Trigonal Ti2RuAl3 from first principles

Ti2RuAl3 was derived from Ti2AgAl3 (P3m1; itself made from Al by substitution) by replacing Ag by Ru.

Our DFT code relaxed the cell in r2SCAN, with our DFT code's soft PAW datasets, plane waves to 500 eV, Gaussian smearing of 0.1 eV. A copy was also relaxed with the hybrid HSE06 (our DFT code).

Computing times, on virtual CPUs of a shared AMD EPYC server
Method | k-points | One run
r2SCAN (our DFT code) | 16×16×3 | 58 s on 1 CPU
rSCAN (VASP) | 16×16×3 | not given
HSE06 (our DFT code) | 13×13×3 | 56 s on 4 CPUs
One run is the wall time to compute the 6-atom cell from scratch, at fixed geometry with those k-points, plus any analysis of its bands, orbitals and charges, which differs between methods.

The plasma energy is the unscreened one, from the bands' slopes on the Fermi surface, which was sampled on a fine grid of its own, and not on the k-mesh. It is not the plasmon's energy, which is shifted by transitions between bands. Among metals that have been measured, Drude fits to optical data mostly come within 10% of such values for simple and noble metals. They are up to about 40% lower for transition metals and their compounds, and lower still for strongly correlated ones. The mean over directions is a root mean square, and can be far from the value in any one direction: here the values in the basal plane and along c differ by a factor of up to 2.2. The product ρλ of resistivity and mean free path follows from the Fermi surface alone, which was sampled on a fine grid of its own, and not on the k-mesh. It assumes one mean free path λ for all electrons, and gives neither ρ nor λ by itself. The smaller it is, the less resistivity a thin film's or wire's surfaces add. As a guide to real films it is rough: among metals that have been measured, fits to resistivity against thickness match it for some, and are larger for most, at times tenfold. The mean over directions is a harmonic one, and can be far from the value in any one direction: here the values in the basal plane and along c differ by a factor of up to 2.3. HSE06 tends to make a metal's bands too wide and its moments too large, so a GGA is often nearer to measurement.

The crystal is trigonal, P3m1 (No. 156), with a = 2.893 Å, c = 13.123 Å. Its sites are Al 1a (0, 0, 0.9920), 1a (0, 0, 0.5200), 1c (2/3, 1/3, 0.8137); Ti 1b (1/3, 2/3, 0.1687), 1c (2/3, 1/3, 0.3382); Ru 1b (1/3, 2/3, 0.6674).

At 0 K, PBEsol in our DFT code finds it unstable against strain.

Property | r2SCAN | HSE06
Formation energy (eV/atom) | −0.210 | −0.253
Volume per atom (Å³) | 15.86 | 15.91
Drude plasma energy (mean over directions), in eV | 3.56 | n/a
Resistivity times mean free path, ρλ (mean over directions), in 10⁻¹⁶ Ω m² | 12.8 | n/a

It has no band gap in r2SCAN, and the states at the Fermi level are mainly Ti d and Ru d. It has none in HSE06 either.